Orthorhombic ZrTi2Co2Si3 from first principles

This crystal was built from Zr3Co2Si3 (Cmcm) by replacing 66.7% of the Zr by Ti in an ordered pattern.

How was it computed?
We optimised the atoms and lattice with plane-wave r2SCAN in our DFT code, keeping the symmetry. For comparison we relaxed it with the hybrid HSE06 (our DFT code) and PBEsol (our DFT code).

Computing times, on virtual CPUs of a shared AMD EPYC server
Method | k-points | One run
r2SCAN (our DFT code) | 10×10×3 | 2.7 min on 1 CPU
r2SCAN (VASP) | 10×10×3 | not given
PBEsol (our DFT code) | 10×10×3 | 98 s on 1 CPU
r2SCAN+rVV10 (our DFT code) | 10×10×3 | 3.3 min on 2 CPUs
HSE06 (our DFT code) | 10×10×3 | 69 s on 16 CPUs
HSE12s (our DFT code) | 10×10×3 | 64 s on 16 CPUs
One run is the wall time to compute the 16-atom cell from scratch, at fixed geometry with those k-points, plus any analysis of its bands, orbitals and charges, which differs between methods.

The properties listed below are for a state with no moment on Co. HSE06 tends to make a metal's bands too wide and its moments too large, so a GGA is often nearer to measurement. The density of states is a broadened average over interpolated bands, and can be 20% or more from the value at the Fermi level itself.

What does the calculation predict?
Property | r2SCAN | HSE06 | PBEsol
Formation energy (eV/atom) | −0.771 | −0.696 | −0.872
Volume per atom (Å³) | 14.08 | 13.91 | 13.88
Density of states within 0.4 eV of E_F (states/eV per atom) | 0.73 | 0.51 | 0.78

It has no band gap in r2SCAN, and the states at the Fermi level are mainly Ti d and Co d. It has none in HSE06 or HSE12s either.

What is known of its stability?
At 0 K, the machine-learned potential MACE-MPA-0 finds no imaginary vibration in a supercell of 64 atoms. Its r2SCAN energy of mixing from Zr3Co2Si3 and Ti3Co2Si3 in the Cmcm structure is +11 meV/atom.

Where are the atoms?
data_ZrTi2Co2Si3
_symmetry_space_group_name_H-M 'Cmcm'
_symmetry_Int_Tables_number 63
_cell_length_a 3.661
_cell_length_b 9.85
_cell_length_c 12.494
_cell_angle_alpha 90
_cell_angle_beta 90
_cell_angle_gamma 90
loop_
_atom_site_label
_atom_site_fract_x
_atom_site_fract_y
_atom_site_fract_z
Si1 0 0.1509 0.25
Si2 0 0.1076 0.5403
Co1 0 0.2748 0.0822
Zr1 0 0.1409 0.75
Ti1 0 0.5726 0.1131